Relaxed structures: CdSnGeO5

One point defect at a time was put into CdSnGeO5: O vacancy (site 1 of 3); Sn vacancy. The perfect cell has 32 atoms. Its lattice was held, and the atoms relaxed.

CdSnGeO5 (C2/c), relaxed in r2SCAN:
{"group": "C2/c", "cell": {"a": 6.801, "b": 8.939, "c": 7.339, "beta": 114.02}, "sites": [["Cd", "4e", 0, 0.3319, 0.25], ["Ge", "4e", 0, 0.322, 0.75], ["O", "4e", 0, 0.0884, 0.25], ["O", "8f", 0.1142, 0.2097, 0.6227], ["O", "8f", 0.1784, 0.4484, 0.9205], ["Sn", "4a", 0, 0, 0]]}

CdSnGeO5 (C2/c), relaxed in r2SCAN+rVV10:
{"group": "C2/c", "cell": {"a": 6.728, "b": 8.939, "c": 7.29, "beta": 113.66}, "sites": [["Cd", "4e", 0, 0.3336, 0.25], ["Ge", "4e", 0, 0.321, 0.75], ["O", "4e", 0, 0.0896, 0.25], ["O", "8f", 0.1185, 0.2082, 0.6247], ["O", "8f", 0.177, 0.4461, 0.9246], ["Sn", "4a", 0, 0, 0]]}

A neutral O vacancy (site 1 of 3) in CdSnGeO5 (C2/c), 32-atom cell, relaxed in r2SCAN:
31
Lattice="6.8014 0 0.0259 -0.3872 -4.4693 -6.705 -0.3872 4.4693 -6.705" pbc="T T T"
O 5.33 -0.737 -11.787
O 2.615 -0.458 -10.574
Sn 4.559 -0.014 -10.07
O -0.301 0.411 -9.548
O 4.961 -1.899 -9.207
O 1.522 2.529 -9.237
Ge 3.767 -2.881 -8.365
Cd 0.366 -1.601 -8.378
O 3.767 0.741 -8.365
Ge 0.366 1.526 -8.378
Cd 3.767 2.926 -8.365
O 2.573 -1.899 -7.523
O 6.011 2.529 -7.493
O 4.503 -4.026 -7.266
O 1.033 0.411 -7.208
Sn 2.975 -0.014 -6.66
O 4.919 -0.458 -6.156
O 1.604 4.07 -6.148
O 0.025 -2.518 -5.999
O 3.375 1.88 -5.877
Cd 5.689 1.548 -5.131
Ge 5.668 -1.569 -5.03
Ge 2.253 2.901 -4.996
Cd 2.232 -2.921 -4.894
O 2.204 -0.737 -4.943
O 4.546 -2.59 -4.148
O 1.095 1.951 -4.052
O 6.316 -0.4 -3.877
Sn 1.434 0.024 -3.202
O 3.418 0.444 -2.76
Sn 0.072 0.024 -0.144

A neutral O vacancy (site 1 of 3) in CdSnGeO5 (C2/c), 32-atom cell, relaxed in PBEsol:
31
Lattice="6.8174 0 0.0157 -0.378 -4.4653 -6.7128 -0.378 4.4653 -6.7128" pbc="T T T"
O 5.359 -0.759 -11.803
O 2.632 -0.441 -10.581
Sn 4.589 -0.015 -10.084
O -0.274 0.396 -9.57
O 1.549 2.526 -9.252
O 5.003 -1.899 -9.212
Ge 3.788 -2.882 -8.381
Cd 0.38 -1.609 -8.389
O 3.788 0.759 -8.381
Ge 0.38 1.523 -8.389
Cd 3.788 2.927 -8.381
O 2.574 -1.899 -7.551
O 6.028 2.526 -7.51
O 4.508 -4.041 -7.268
O 1.034 0.396 -7.207
Sn 2.988 -0.015 -6.678
O 4.945 -0.441 -6.182
O 1.626 4.096 -6.16
O 0.042 -2.508 -6.01
O 3.396 1.882 -5.894
Cd 5.709 1.54 -5.155
Ge 5.689 -1.561 -5.043
O 2.218 -0.759 -4.959
Ge 2.265 2.904 -5.006
Cd 2.245 -2.925 -4.895
O 4.558 -2.583 -4.156
O 1.096 1.957 -4.055
O 6.329 -0.37 -3.89
Sn 1.452 0.023 -3.223
O 3.447 0.424 -2.782
Sn 0.064 0.023 -0.13

A neutral O vacancy (site 1 of 3) in CdSnGeO5 (C2/c), 32-atom cell, relaxed in r2SCAN+rVV10:
31
Lattice="6.7277 0 0.0409 -0.3979 -4.4693 -6.6795 -0.3979 4.4693 -6.6795" pbc="T T T"
O 5.255 -0.742 -11.736
O 2.542 -0.479 -10.498
Sn 4.488 -0.015 -10.026
O -0.295 0.432 -9.541
O 1.51 2.539 -9.184
O 4.91 -1.887 -9.149
Ge 3.707 -2.871 -8.324
Cd 0.344 -1.576 -8.344
O 3.707 0.745 -8.324
Ge 0.344 1.535 -8.344
Cd 3.707 2.938 -8.324
O 2.505 -1.887 -7.499
O 5.905 2.539 -7.463
O 4.424 -4.005 -7.203
O 0.982 0.432 -7.147
Sn 2.927 -0.015 -6.621
O 1.6 4.048 -6.15
O 4.873 -0.479 -6.149
O 0.038 -2.531 -5.964
O 3.351 1.866 -5.831
Cd 5.629 1.537 -5.109
Ge 5.596 -1.579 -4.997
Ge 2.217 2.89 -4.971
Cd 2.183 -2.932 -4.859
O 2.16 -0.742 -4.911
O 4.462 -2.604 -4.137
O 1.048 1.938 -4.045
O 6.213 -0.421 -3.818
Sn 1.403 0.027 -3.171
O 3.389 0.465 -2.765
Sn 0.08 0.027 -0.159

A neutral Sn vacancy in CdSnGeO5 (C2/c), 32-atom cell, spin-polarized, relaxed in r2SCAN:
{"group": "P-1", "cell": {"a": 6.801, "b": 8.067, "c": 8.067, "alpha": 67.28, "beta": 87.07, "gamma": 87.07}, "sites": [["Cd", "2i", 0.1183, 0.0403, 0.7231], ["Cd", "2i", 0.4343, 0.4033, 0.7881], ["Ge", "2i", 0.0827, 0.6941, 0.0693], ["Ge", "2i", 0.3802, 0.8005, 0.4455], ["O", "2i", 0.0028, 0.7623, 0.848], ["O", "2i", 0.0997, 0.3985, 0.7625], ["O", "2i", 0.1096, 0.2804, 0.4717], ["O", "2i", 0.1376, 0.9063, 0.0731], ["O", "2i", 0.2302, 0.9873, 0.4275], ["O", "2i", 0.2714, 0.6215, 0.4151], ["O", "2i", 0.2746, 0.5316, 0.0979], ["O", "2i", 0.4167, 0.1577, 0.7078], ["O", "2i", 0.423, 0.1955, 0.0694], ["O", "2i", 0.4678, 0.7049, 0.6669], ["Sn", "1g", 0, 0.5, 0.5], ["Sn", "2i", 0.2567, 0.2562, 0.2609]]}

A neutral Sn vacancy in CdSnGeO5 (C2/c), 32-atom cell, spin-polarized, relaxed in PBEsol:
{"group": "P-1", "cell": {"a": 6.817, "b": 8.071, "c": 8.071, "alpha": 67.18, "beta": 87.21, "gamma": 87.21}, "sites": [["Cd", "2i", 0.1389, 0.0391, 0.7345], ["Cd", "2i", 0.4463, 0.3846, 0.8185], ["Ge", "2i", 0.0714, 0.69, 0.0718], ["Ge", "2i", 0.3779, 0.8006, 0.4358], ["O", "2i", 0.0026, 0.2279, 0.1548], ["O", "2i", 0.1055, 0.2754, 0.4804], ["O", "2i", 0.1146, 0.4085, 0.7625], ["O", "2i", 0.1267, 0.8987, 0.0845], ["O", "2i", 0.2467, 0.9855, 0.4508], ["O", "2i", 0.2609, 0.6328, 0.3899], ["O", "2i", 0.2645, 0.5256, 0.0927], ["O", "2i", 0.4381, 0.1378, 0.74], ["O", "2i", 0.4592, 0.1927, 0.1022], ["O", "2i", 0.4806, 0.6792, 0.651], ["Sn", "1g", 0, 0.5, 0.5], ["Sn", "2i", 0.2562, 0.2508, 0.2712]]}

A neutral Sn vacancy in CdSnGeO5 (C2/c), 32-atom cell, spin-polarized, relaxed in r2SCAN+rVV10:
{"group": "P-1", "cell": {"a": 6.728, "b": 8.047, "c": 8.047, "alpha": 67.48, "beta": 86.88, "gamma": 86.88}, "sites": [["Cd", "2i", 0.1156, 0.0389, 0.7205], ["Cd", "2i", 0.4318, 0.405, 0.7888], ["Ge", "2i", 0.0858, 0.6939, 0.0693], ["Ge", "2i", 0.3805, 0.8006, 0.4441], ["O", "2i", 0.0049, 0.7601, 0.8485], ["O", "2i", 0.0984, 0.4007, 0.7627], ["O", "2i", 0.1104, 0.2804, 0.4705], ["O", "2i", 0.1386, 0.9061, 0.0753], ["O", "2i", 0.2254, 0.9867, 0.4241], ["O", "2i", 0.2744, 0.6196, 0.4137], ["O", "2i", 0.2793, 0.5303, 0.0952], ["O", "2i", 0.4138, 0.1568, 0.7087], ["O", "2i", 0.4277, 0.1918, 0.0683], ["O", "2i", 0.4636, 0.7084, 0.6674], ["Sn", "1g", 0, 0.5, 0.5], ["Sn", "2i", 0.2585, 0.2553, 0.259]]}
